Crystal record: Hf2IrPdSi2 (P21/c)

This crystal was derived from HfPdSi (Pnma) by making a 2 + 2 superlattice of Pd and Ir (010) planes.

We optimised the atoms and lattice with plane-wave r2SCAN in our DFT code, keeping the symmetry. For comparison we relaxed it with the hybrid HSE06 (our DFT code), the machine-learned potential PET-OMAD-S and the hybrid HISS (our DFT code).

Computing times, on virtual CPUs of a shared AMD EPYC server
Method | k-points | One run
r2SCAN (our DFT code) | 5×4×4 | 2.5 min on 2 CPUs
r2SCAN (VASP) | 5×4×4 | not given
HSE06 (our DFT code) | 5×4×4 | 2.1 min on 16 CPUs
HISS (our DFT code) | 5×4×4 | 2.9 min on 16 CPUs
PET-OMAD-S | n/a | under 1 s on 1 CPU
One run is the wall time to compute the 24-atom cell from scratch, at fixed geometry with those k-points, plus any analysis of its bands, orbitals and charges, which differs between methods.

HSE06 tends to make a metal's bands too wide and its moments too large, so a GGA is often nearer to measurement. HISS tends to make a metal's bands too wide and its moments too large, so a GGA is often nearer to measurement. HISS is a doubly range-separated hybrid on PBE, with exact exchange only at middle range. The density of states is a broadened average over interpolated bands, and can be 20% or more from the value at the Fermi level itself.

data_Hf2IrPdSi2
_symmetry_space_group_name_H-M 'P21/c'
_symmetry_Int_Tables_number 14
_cell_length_a 7.75
_cell_length_b 7.51
_cell_length_c 6.529
_cell_angle_alpha 90
_cell_angle_beta 90.04
_cell_angle_gamma 90
loop_
_atom_site_label
_atom_site_fract_x
_atom_site_fract_y
_atom_site_fract_z
Si1 0.6235 0.3772 0.228
Si2 0.1267 0.3807 0.2351
Ir1 0.6223 0.0674 0.3498
Pd1 0.1266 0.0628 0.3528
Hf1 0.3765 0.18 0.0267
Hf2 0.8735 0.1784 0.022

Formation energy (eV/atom): r2SCAN gives −1.062, HSE06 gives −1.156, PET-OMAD-S gives −1.073
Volume per atom (Å³): r2SCAN gives 15.83, HSE06 gives 15.82, PET-OMAD-S gives 15.61, HISS gives 15.68
Bulk modulus (GPa): PET-OMAD-S gives 184
Density of states within 0.4 eV of E_F (states/eV per atom): r2SCAN gives 0.42, HSE06 gives 0.32, HISS gives 0.29

It has no band gap in r2SCAN, and the states at the Fermi level are mainly Hf d and Ir d. It has none in HSE06 or HISS either.

At 0 K, PET-OMAD-S finds no imaginary vibration in a supercell of 48 atoms.